Relaxed structures: Al2InGaO6

In Al2InGaO6, every O atom was replaced by S or Se. Each began in the structure of Al2InGaO6, and the atoms and the lattice relaxed within its symmetry.

Al2InGaS6 (R3), relaxed in PBE (VASP):
{"group": "R3", "cell": {"a": 6.252, "c": 16.856}, "sites": [["Al", "3a", 0, 0, 0.1536], ["Al", "3a", 0, 0, 0.6491], ["Ga", "3a", 0, 0, 0.853], ["In", "3a", 0, 0, 0.3596], ["S", "9b", 0.0125, 0.6965, 0.2456], ["S", "9b", 0.0242, 0.3879, 0.4159]]}

Al2InGaSe6 (R3), relaxed in PBE (VASP):
{"group": "R3", "cell": {"a": 6.628, "c": 17.865}, "sites": [["Al", "3a", 0, 0, 0.3513], ["Al", "3a", 0, 0, 0.8465], ["Ga", "3a", 0, 0, 0.148], ["In", "3a", 0, 0, 0.6416], ["Se", "9b", 0.0303, 0.6772, 0.4203], ["Se", "9b", 0.053, 0.3587, 0.9172]]}
